Computed properties of Hf2VS4Se2 (C2/m)

The starting structure is that of HfS2 (P-3m1), with 1/3 of the S replaced by Se and 1/3 of the Hf replaced by V in one ordered arrangement.

r2SCAN+D3(BJ): meta-GGA DFT (our DFT code), gave the structure
rVV10: plane-wave DFT (our DFT code), relaxed for itself
optB86b-vdW: plane-wave DFT (VASP), at the r2SCAN+D3(BJ) geometry

Computing times, on virtual CPUs of a shared AMD EPYC server
Method | k-points | One run
r2SCAN+D3(BJ) (our DFT code) | 9×6×9 | 2.1 min on 4 CPUs
r2SCAN+D3(BJ) (VASP) | 9×6×9 | not given
rVV10 (our DFT code) | 9×6×9 | 1.8 min on 2 CPUs
optB86b-vdW (VASP) | 9×6×9 | not given
r2SCAN+rVV10 (our DFT code) | 9×6×9 | 98 s on 8 CPUs
HSE06+D3(BJ) (our DFT code) | 9×6×9 | 3.2 min on 16 CPUs
HSEsol (our DFT code) | 9×6×9 | 2.4 min on 16 CPUs
PBEsol+DMFT (w2dynamics) | 10×6×10 | not given
One run is the wall time to compute the 9-atom cell from scratch, at fixed geometry with those k-points, plus any analysis of its bands, orbitals and charges, which differs between methods. DMFT's k-points and times are for primitive cells, which can have fewer atoms, and one run covers its bands and all the iterations of its loop.

The formation energy's elemental references include the S8 molecule. Bulk Hf2VS4Se2 was computed with parallel spins. At its relaxed geometry under rVV10, the lower of two antiparallel starts ends within 15 meV per magnetic atom, so the true order is left open.

The crystal is monoclinic (C2/m). Its primitive cell in POSCAR format:
Hf2VS4Se2
1.0
0 3.6096 0
0.0074 0 5.8855
9.221 -1.8048 0.0115
S V Se Hf
4 1 2 2
Direct
0.5498 0.7716 0.0997
0.7776 0.2454 0.5552
0.2224 0.7546 0.4448
0.4502 0.2284 0.9003
0 0 0
0.1052 0.268 0.2105
0.8948 0.732 0.7895
0.6639 0.9886 0.3278
0.3361 0.0114 0.6722

At 0 K, rVV10 finds no imaginary vibration at the zone centre.

Property | Method and value
Formation energy (eV/atom) | r2SCAN+D3(BJ) gives −1.472, rVV10 gives −1.276
Spin moment per atom (μB) | r2SCAN+D3(BJ) gives 0.11, rVV10 gives 0.12, optB86b-vdW gives 0.11
Volume per atom (Å³) | r2SCAN+D3(BJ) gives 21.77, rVV10 gives 22.13
Bulk modulus (GPa) | rVV10 gives 37

It has no band gap in r2SCAN+D3(BJ), and the states at the Fermi level are mainly V d and S p. OFR2 in the program VASP has no result, as it failed a test of convergence. Dynamical mean-field theory (PBEsol+DMFT in w2dynamics; U = 4.9 eV and J = 0.64 eV on V d; a static U of 3 eV on S p and 3 eV on Se p) describes the paramagnet at 600 K. Such results depend on U and J, and some true Mott insulators stay metals. The paramagnet is a metal whose quasiparticles are damped, so its mass enhancement is rough. It has a mass enhancement of 2.4 and unscreened d moments of up to 1.2 μB.